Relaxed structures: PtNiGeSi

Biaxial strain was applied to PtNiGeSi in the (001) plane. Positive strain is tensile. Indices refer to the conventional cell of the ordered crystal (Pmc21). The atoms and the rest of the lattice relaxed, so that the only stress is the imposed one.

PtNiGeSi (Pmc21), relaxed in PBEsol (VASP):
{"group": "Pmc2_1", "cell": {"a": 3.516, "b": 5.894, "c": 5.414}, "sites": [["Ge", "2b", 0.5, 0.3157, 0.3239], ["Ni", "2b", 0.5, 0.0507, 0.9946], ["Pt", "2a", 0, 0.4235, 0.9934], ["Si", "2a", 0, 0.1385, 0.6881]]}

PtNiGeSi (Pmc21), -1% biaxial strain in the (001) plane, relaxed in PBEsol (VASP):
{"group": "Pmc2_1", "cell": {"a": 3.481, "b": 5.836, "c": 5.468}, "sites": [["Ge", "2b", 0.5, 0.3147, 0.324], ["Ni", "2b", 0.5, 0.0518, 0.9948], ["Pt", "2a", 0, 0.423, 0.9948], ["Si", "2a", 0, 0.1408, 0.6864]]}

PtNiGeSi (Pmc21), -0.5% biaxial strain in the (001) plane, relaxed in PBEsol (VASP):
{"group": "Pmc2_1", "cell": {"a": 3.499, "b": 5.865, "c": 5.44}, "sites": [["Ge", "2b", 0.5, 0.3152, 0.324], ["Ni", "2b", 0.5, 0.0513, 0.9946], ["Pt", "2a", 0, 0.4233, 0.9941], ["Si", "2a", 0, 0.1395, 0.6873]]}

PtNiGeSi (Pmc21), +0.5% biaxial strain in the (001) plane, relaxed in PBEsol (VASP):
{"group": "Pmc2_1", "cell": {"a": 3.534, "b": 5.924, "c": 5.388}, "sites": [["Ge", "2b", 0.5, 0.3162, 0.3238], ["Ni", "2b", 0.5, 0.05, 0.9945], ["Pt", "2a", 0, 0.4237, 0.9926], ["Si", "2a", 0, 0.1373, 0.6891]]}

PtNiGeSi (Pmc21), +1% biaxial strain in the (001) plane, relaxed in PBEsol (VASP):
{"group": "Pmc2_1", "cell": {"a": 3.551, "b": 5.953, "c": 5.361}, "sites": [["Ge", "2b", 0.5, 0.3166, 0.3236], ["Ni", "2b", 0.5, 0.0492, 0.9945], ["Pt", "2a", 0, 0.424, 0.9918], ["Si", "2a", 0, 0.1361, 0.6902]]}

PtNiGeSi (Pmc21), +1% biaxial strain in the (001) plane, other dimensions held, relaxed in PBEsol (VASP):
{"group": "Pmc2_1", "cell": {"a": 3.551, "b": 5.953, "c": 5.414}, "sites": [["Ge", "2b", 0.5, 0.3166, 0.3226], ["Ni", "2b", 0.5, 0.0488, 0.9955], ["Pt", "2a", 0, 0.424, 0.9917], ["Si", "2a", 0, 0.1375, 0.6902]]}
